Relaxed structures: ScZrZn2

In ScZrZn2, every Sc atom was replaced by Ti or Y. Each began in the structure of ScZrZn2, and the atoms and the lattice relaxed within its symmetry.

ScZrZn2 (P4/mmm), relaxed in PBEsol (our DFT code):
{"group": "P4/mmm", "cell": {"a": 3.254, "c": 6.746}, "sites": [["Sc", "1a", 0, 0, 0], ["Zn", "2h", 0.5, 0.5, 0.2432], ["Zr", "1b", 0, 0, 0.5]]}

ScZrZn2 (P4/mmm), relaxed in optB86b-vdW (VASP):
{"group": "P4/mmm", "cell": {"a": 3.275, "c": 6.785}, "sites": [["Sc", "1a", 0, 0, 0], ["Zn", "2h", 0.5, 0.5, 0.2428], ["Zr", "1b", 0, 0, 0.5]]}

ScZrZn2 (P4/mmm), relaxed in r2SCAN+SOC (our DFT code):
{"group": "P4/mmm", "cell": {"a": 3.286, "c": 6.801}, "sites": [["Sc", "1a", 0, 0, 0], ["Zn", "2h", 0.5, 0.5, 0.2435], ["Zr", "1b", 0, 0, 0.5]]}

ScZrZn2 (P4/mmm), relaxed in MS1 (VASP):
{"group": "P4/mmm", "cell": {"a": 3.293, "c": 6.833}, "sites": [["Sc", "1a", 0, 0, 0], ["Zn", "2h", 0.5, 0.5, 0.245], ["Zr", "1b", 0, 0, 0.5]]}

ScZrZn2 (P4/mmm), relaxed in HSE06 (our DFT code):
{"group": "P4/mmm", "cell": {"a": 3.3, "c": 6.844}, "sites": [["Sc", "1a", 0, 0, 0], ["Zn", "2h", 0.5, 0.5, 0.2448], ["Zr", "1b", 0, 0, 0.5]]}

TiZrZn2 (P4/mmm), relaxed in PBEsol (our DFT code):
{"group": "P4/mmm", "cell": {"a": 3.187, "c": 6.43}, "sites": [["Ti", "1a", 0, 0, 0], ["Zn", "2h", 0.5, 0.5, 0.2254], ["Zr", "1b", 0, 0, 0.5]]}

TiZrZn2 (P4/mmm), relaxed in optB86b-vdW (VASP):
{"group": "P4/mmm", "cell": {"a": 3.209, "c": 6.471}, "sites": [["Ti", "1a", 0, 0, 0], ["Zn", "2h", 0.5, 0.5, 0.2259], ["Zr", "1b", 0, 0, 0.5]]}

TiZrZn2 (P4/mmm), relaxed in r2SCAN+SOC (our DFT code):
{"group": "P4/mmm", "cell": {"a": 3.212, "c": 6.486}, "sites": [["Ti", "1a", 0, 0, 0], ["Zn", "2h", 0.5, 0.5, 0.2252], ["Zr", "1b", 0, 0, 0.5]]}

TiZrZn2 (P4/mmm), relaxed in MS1 (VASP):
{"group": "P4/mmm", "cell": {"a": 3.234, "c": 6.402}, "sites": [["Ti", "1a", 0, 0, 0], ["Zn", "2h", 0.5, 0.5, 0.2243], ["Zr", "1b", 0, 0, 0.5]]}

TiZrZn2 (P4/mmm), relaxed in HSE06 (our DFT code):
{"group": "P4/mmm", "cell": {"a": 3.222, "c": 6.501}, "sites": [["Ti", "1a", 0, 0, 0], ["Zn", "2h", 0.5, 0.5, 0.2267], ["Zr", "1b", 0, 0, 0.5]]}

YZrZn2 (P4/mmm), relaxed in optB86b-vdW (VASP):
{"group": "P4/mmm", "cell": {"a": 3.418, "c": 6.857}, "sites": [["Y", "1a", 0, 0, 0], ["Zn", "2h", 0.5, 0.5, 0.2718], ["Zr", "1b", 0, 0, 0.5]]}

YZrZn2 (P4/mmm), relaxed in MS1 (VASP):
{"group": "P4/mmm", "cell": {"a": 3.445, "c": 6.852}, "sites": [["Y", "1a", 0, 0, 0], ["Zn", "2h", 0.5, 0.5, 0.2758], ["Zr", "1b", 0, 0, 0.5]]}

YZrZn2 (P4/mmm), relaxed in HSE06 (our DFT code):
{"group": "P4/mmm", "cell": {"a": 3.429, "c": 7.0}, "sites": [["Y", "1a", 0, 0, 0], ["Zn", "2h", 0.5, 0.5, 0.2729], ["Zr", "1b", 0, 0, 0.5]]}

TiZrZn2 (P4/mmm), held on the lattice of ScZrZn2, relaxed in r2SCAN (our DFT code):
{"group": "P4/mmm", "cell": {"a": 3.288, "c": 6.795}, "sites": [["Ti", "1a", 0, 0, 0], ["Zn", "2h", 0.5, 0.5, 0.2258], ["Zr", "1b", 0, 0, 0.5]]}

TiZrZn2 (P4/mmm), held on the lattice of ScZrZn2, relaxed in PBEsol (our DFT code):
{"group": "P4/mmm", "cell": {"a": 3.254, "c": 6.746}, "sites": [["Ti", "1a", 0, 0, 0], ["Zn", "2h", 0.5, 0.5, 0.2263], ["Zr", "1b", 0, 0, 0.5]]}

TiZrZn2 (P4/mmm), held on the lattice of ScZrZn2, relaxed in optB86b-vdW (VASP):
{"group": "P4/mmm", "cell": {"a": 3.275, "c": 6.785}, "sites": [["Ti", "1a", 0, 0, 0], ["Zn", "2h", 0.5, 0.5, 0.2267], ["Zr", "1b", 0, 0, 0.5]]}

TiZrZn2 (P4/mmm), held on the lattice of ScZrZn2, relaxed in r2SCAN+SOC (our DFT code):
{"group": "P4/mmm", "cell": {"a": 3.286, "c": 6.802}, "sites": [["Ti", "1a", 0, 0, 0], ["Zn", "2h", 0.5, 0.5, 0.2259], ["Zr", "1b", 0, 0, 0.5]]}

TiZrZn2 (P4/mmm), held on the lattice of ScZrZn2, relaxed in MS1 (VASP):
{"group": "P4/mmm", "cell": {"a": 3.293, "c": 6.834}, "sites": [["Ti", "1a", 0, 0, 0], ["Zn", "2h", 0.5, 0.5, 0.2257], ["Zr", "1b", 0, 0, 0.5]]}

TiZrZn2 (P4/mmm), held on the lattice of ScZrZn2, relaxed in HSE06 (our DFT code):
{"group": "P4/mmm", "cell": {"a": 3.3, "c": 6.845}, "sites": [["Ti", "1a", 0, 0, 0], ["Zn", "2h", 0.5, 0.5, 0.2275], ["Zr", "1b", 0, 0, 0.5]]}
